Relaxed structures: Y4In2O

Biaxial strain was applied to Y4In2O in the (001) plane. Positive strain is tensile. Indices refer to the conventional cell of the ordered crystal (P21/m). The atoms and the rest of the lattice relaxed, so that the only stress is the imposed one.

Y4In2O (P21/m), relaxed in PBEsol (VASP):
{"group": "P2_1/m", "cell": {"a": 6.273, "b": 6.756, "c": 8.967, "beta": 110.48}, "sites": [["In", "2e", 0.1859, 0.75, 0.4102], ["In", "2e", 0.3086, 0.75, 0.974], ["O", "2e", 0.3003, 0.25, 0.208], ["Y", "2e", 0.08, 0.25, 0.351], ["Y", "2e", 0.1329, 0.25, 0.9506], ["Y", "4f", 0.4597, 0.501, 0.7212]]}

Y4In2O (P21/m), -2% biaxial strain in the (001) plane, relaxed in r2SCAN (VASP):
{"group": "P2_1/m", "cell": {"a": 6.235, "b": 6.72, "c": 9.093, "beta": 108.64}, "sites": [["In", "2e", 0.2317, 0.25, 0.4109], ["In", "2e", 0.337, 0.75, 0.026], ["O", "2e", 0.0919, 0.25, 0.7924], ["Y", "2e", 0.1791, 0.25, 0.0481], ["Y", "2e", 0.2674, 0.75, 0.3484], ["Y", "4f", 0.265, 0.5003, 0.7225]]}

Y4In2O (P21/m), -2% biaxial strain in the (001) plane, relaxed in PBEsol (VASP):
{"group": "P2_1/m", "cell": {"a": 6.146, "b": 6.621, "c": 8.997, "beta": 108.38}, "sites": [["In", "2e", 0.235, 0.25, 0.408], ["In", "2e", 0.3389, 0.75, 0.0255], ["O", "2e", 0.0941, 0.25, 0.7925], ["Y", "2e", 0.1785, 0.25, 0.0468], ["Y", "2e", 0.2663, 0.75, 0.3481], ["Y", "4f", 0.2667, 0.5021, 0.7194]]}

Y4In2O (P21/m), -1% biaxial strain in the (001) plane, relaxed in r2SCAN (VASP):
{"group": "P2_1/m", "cell": {"a": 6.299, "b": 6.789, "c": 9.076, "beta": 109.58}, "sites": [["In", "2e", 0.2266, 0.25, 0.4123], ["In", "2e", 0.3358, 0.75, 0.0265], ["O", "2e", 0.0905, 0.25, 0.7925], ["Y", "2e", 0.1799, 0.25, 0.0495], ["Y", "2e", 0.27, 0.75, 0.3498], ["Y", "4f", 0.262, 0.0012, 0.7237]]}

Y4In2O (P21/m), -1% biaxial strain in the (001) plane, relaxed in PBEsol (VASP):
{"group": "P2_1/m", "cell": {"a": 6.209, "b": 6.689, "c": 8.981, "beta": 109.44}, "sites": [["In", "2e", 0.2295, 0.25, 0.4092], ["In", "2e", 0.3368, 0.75, 0.0257], ["O", "2e", 0.0931, 0.25, 0.7923], ["Y", "2e", 0.1804, 0.25, 0.0481], ["Y", "2e", 0.2689, 0.75, 0.3495], ["Y", "4f", 0.264, 0.5005, 0.7203]]}

Y4In2O (P21/m), +1% biaxial strain in the (001) plane, relaxed in r2SCAN (VASP):
{"group": "P2_1/m", "cell": {"a": 6.427, "b": 6.926, "c": 8.969, "beta": 110.25}, "sites": [["In", "2e", 0.197, 0.75, 0.4144], ["In", "2e", 0.3051, 0.75, 0.9729], ["O", "2e", 0.2961, 0.25, 0.2074], ["Y", "2e", 0.0788, 0.25, 0.3527], ["Y", "2e", 0.1305, 0.25, 0.9477], ["Y", "4f", 0.4685, 0.5041, 0.7252]]}

Y4In2O (P21/m), +1% biaxial strain in the (001) plane, relaxed in PBEsol (VASP):
{"group": "P2_1/m", "cell": {"a": 6.335, "b": 6.824, "c": 8.867, "beta": 110.1}, "sites": [["In", "2e", 0.1915, 0.75, 0.4109], ["In", "2e", 0.3059, 0.75, 0.9739], ["O", "2e", 0.3003, 0.25, 0.2082], ["Y", "2e", 0.0798, 0.25, 0.3525], ["Y", "2e", 0.134, 0.25, 0.9493], ["Y", "4f", 0.4625, 0.5025, 0.7218]]}

Y4In2O (P21/m), +2% biaxial strain in the (001) plane, relaxed in r2SCAN (VASP):
{"group": "P2_1/m", "cell": {"a": 6.491, "b": 6.995, "c": 8.865, "beta": 109.87}, "sites": [["In", "2e", 0.202, 0.75, 0.415], ["In", "2e", 0.3022, 0.75, 0.9728], ["O", "2e", 0.296, 0.25, 0.2074], ["Y", "2e", 0.079, 0.25, 0.3544], ["Y", "2e", 0.1313, 0.25, 0.9461], ["Y", "4f", 0.4712, 0.5056, 0.7256]]}

Y4In2O (P21/m), +2% biaxial strain in the (001) plane, relaxed in PBEsol (VASP):
{"group": "P2_1/m", "cell": {"a": 6.399, "b": 6.891, "c": 8.753, "beta": 109.63}, "sites": [["In", "2e", 0.1973, 0.75, 0.4113], ["In", "2e", 0.3023, 0.75, 0.9739], ["O", "2e", 0.3006, 0.25, 0.2084], ["Y", "2e", 0.0801, 0.25, 0.3543], ["Y", "2e", 0.1354, 0.25, 0.9476], ["Y", "4f", 0.4652, 0.5041, 0.7223]]}

Y4In2O (P21/m), +2% biaxial strain in the (001) plane, other dimensions held, relaxed in r2SCAN (VASP):
{"group": "P2_1/m", "cell": {"a": 6.491, "b": 6.995, "c": 9.078, "beta": 110.9}, "sites": [["In", "2e", 0.1981, 0.75, 0.4159], ["In", "2e", 0.3078, 0.75, 0.9724], ["O", "2e", 0.2938, 0.25, 0.2073], ["Y", "2e", 0.0787, 0.25, 0.351], ["Y", "2e", 0.1272, 0.25, 0.948], ["Y", "4f", 0.4715, 0.5053, 0.7266]]}

Y4In2O (P21/m), +2% biaxial strain in the (001) plane, other dimensions held, relaxed in PBEsol (VASP):
{"group": "P2_1/m", "cell": {"a": 6.398, "b": 6.891, "c": 8.988, "beta": 110.82}, "sites": [["In", "2e", 0.2201, 0.25, 0.4133], ["In", "2e", 0.336, 0.75, 0.027], ["O", "2e", 0.089, 0.25, 0.792], ["Y", "2e", 0.18, 0.25, 0.0504], ["Y", "2e", 0.2713, 0.75, 0.3512], ["Y", "4f", 0.2579, 0.0037, 0.724]]}
